Relaxed structures: Ba4Ga

Films of Ba4Ga were cut with (001) or (101) faces. Each has the bulk's composition, and bare surfaces. The in-plane lattice was held at the bulk's, and all atoms relaxed.

The (001) surface of Ba4Ga (I4/m), 12.5 Å film, relaxed in r2SCAN (VASP):
30
Lattice="11.0025 0 0 0 11.0025 0 0 0 23.3788" pbc="T T F"
Ba 8.178 0.937 6.389
Ba 0.937 2.825 6.389
Ba 10.066 8.178 6.389
Ba 2.825 10.066 6.389
Ga 5.501 5.501 7.05
Ga 0 0 8.061
Ba 4.804 2.718 8.737
Ba 8.284 4.804 8.737
Ba 2.718 6.199 8.737
Ba 6.199 8.284 8.737
Ba 8.37 0.573 10.525
Ba 0.573 2.633 10.525
Ba 10.429 8.37 10.525
Ba 2.633 10.429 10.525
Ga 5.501 5.501 10.648
Ga 0 0 12.731
Ba 4.928 2.868 12.854
Ba 8.134 4.928 12.854
Ba 2.868 6.075 12.854
Ba 6.075 8.134 12.854
Ba 8.22 0.698 14.641
Ba 0.698 2.783 14.641
Ba 10.305 8.22 14.641
Ba 2.783 10.305 14.641
Ga 5.501 5.501 15.317
Ga 0 0 16.329
Ba 4.565 2.677 16.99
Ba 8.326 4.565 16.99
Ba 2.677 6.438 16.99
Ba 6.438 8.326 16.99

The (001) surface of Ba4Ga (I4/m), 12.5 Å film, relaxed in PBEsol (GPAW):
30
Lattice="10.6156 0 0 0 10.6156 0 0 0 23.3788" pbc="T T F"
Ba 7.834 0.908 6.46
Ba 0.908 2.782 6.46
Ba 9.707 7.834 6.46
Ba 2.782 9.707 6.46
Ga 5.308 5.308 7.01
Ga 0 0 8.191
Ba 4.587 2.585 8.731
Ba 8.03 4.587 8.731
Ba 2.585 6.029 8.731
Ba 6.029 8.03 8.731
Ba 8.042 0.66 10.574
Ba 0.66 2.573 10.574
Ga 5.308 5.308 10.642
Ba 9.956 8.042 10.574
Ba 2.573 9.956 10.574
Ga 0 0 12.737
Ba 4.648 2.735 12.804
Ba 7.881 4.648 12.804
Ba 2.735 5.968 12.804
Ba 5.968 7.881 12.804
Ba 7.893 0.721 14.648
Ba 0.721 2.722 14.648
Ba 9.895 7.893 14.648
Ba 2.722 9.895 14.648
Ga 5.308 5.308 15.188
Ga 0 0 16.368
Ba 4.399 2.526 16.919
Ba 8.089 4.399 16.919
Ba 2.526 6.216 16.919
Ba 6.216 8.089 16.919

The (101) surface of Ba4Ga (I4/m), 11.6 Å film, relaxed in r2SCAN (VASP):
15
Lattice="8.0605 0.0108 0 -0.5622 8.0409 0 0 0 24.0991" pbc="T T F"
Ba 1.267 2.454 6.408
Ba -0.312 6.584 7.109
Ga 7.072 1.251 8.443
Ba 4.989 3.791 9.052
Ba 4.049 0.066 9.557
Ba 0.588 3.336 10.436
Ba 7.152 7.488 11.161
Ga 5.772 2.142 12.05
Ba 3.829 4.837 12.939
Ba 2.894 0.938 13.663
Ba 7.494 4.219 14.542
Ba 6.555 0.494 15.047
Ga 4.472 3.034 15.656
Ba 3.232 5.731 16.99
Ba 2.216 1.82 17.691

The (101) surface of Ba4Ga (I4/m), 11.6 Å film, relaxed in PBEsol (GPAW):
15
Lattice="7.7883 0 0 -0.5536 7.7686 0 0 0 24.0991" pbc="T T F"
Ba 1.448 2.28 6.542
Ba -0.234 6.207 7.185
Ga 6.833 1.156 8.446
Ba 4.831 3.715 9.142
Ba 3.853 0.04 9.644
Ba 0.638 3.178 10.455
Ba 6.906 7.152 11.155
Ga 5.574 2.062 12.05
Ba 3.689 4.741 12.944
Ba 2.722 0.946 13.644
Ba 7.295 4.084 14.455
Ba 6.317 0.41 14.957
Ga 4.315 2.968 15.653
Ba 3.04 5.686 16.914
Ba 1.912 1.845 17.558
